Computed properties of WOI4 (I4/m)

WOI4 was built from WOCl4 (I4) by replacing Cl by I.

The geometry is from r2SCAN+rVV10 (our DFT code, 500 eV cutoff) under symmetry constraints. Values from rVV10 (our DFT code), LDA (Quantum ESPRESSO) and vdW-DF2 (VASP) follow a separate relaxation.

Computing times, on virtual CPUs of a shared AMD EPYC server
Method | k-points | One run
r2SCAN+rVV10 (our DFT code) | 7×7×7 | 61 s on 1 CPU
r2SCAN+rVV10 (VASP) | 7×7×7 | not given
rVV10 (our DFT code) | 7×7×7 | 42 s on 1 CPU
LDA (Quantum ESPRESSO) | 7×7×7 | not given
vdW-DF2 (VASP) | 7×7×7 | not given
r2SCAN (GPAW) | 7×7×7 | not given
HSE12+SOC (our DFT code) | 4×4×4 | 4.2 min on 6 CPUs
One run is the wall time to compute the 6-atom cell from scratch, at fixed geometry with those k-points, plus any analysis of its bands, orbitals and charges, which differs between methods.

The formation energy's elemental references include the I2 molecule. vdW-DF2 is the second nonlocal van der Waals functional, made for molecules.

The crystal is tetragonal, I4/m (No. 87), with a = 9.880 Å, c = 3.794 Å. Its sites are O 2a (0, 0, 0); I 8h (0.237, 0.426, 0); W 2b (0, 0, 1/2). W has 4 I at 2.69 and 2 O at 1.90 Å.

At 0 K, r2SCAN+rVV10 finds no imaginary vibration at the zone centre.

Formation energy (eV/atom): r2SCAN+rVV10 gives −0.917, rVV10 gives −0.986, vdW-DF2 gives −0.979
Volume per atom (Å³): r2SCAN+rVV10 gives 30.86, rVV10 gives 31.37, LDA gives 28.36, vdW-DF2 gives 35.28
Bulk modulus (GPa): rVV10 gives 31, vdW-DF2 gives 22
Shear modulus (GPa): rVV10 gives 16, vdW-DF2 gives 11
Highest TO phonon at Γ (cm⁻¹): r2SCAN+rVV10 gives 473, rVV10 gives 477, vdW-DF2 gives 442

It has no band gap in r2SCAN+rVV10.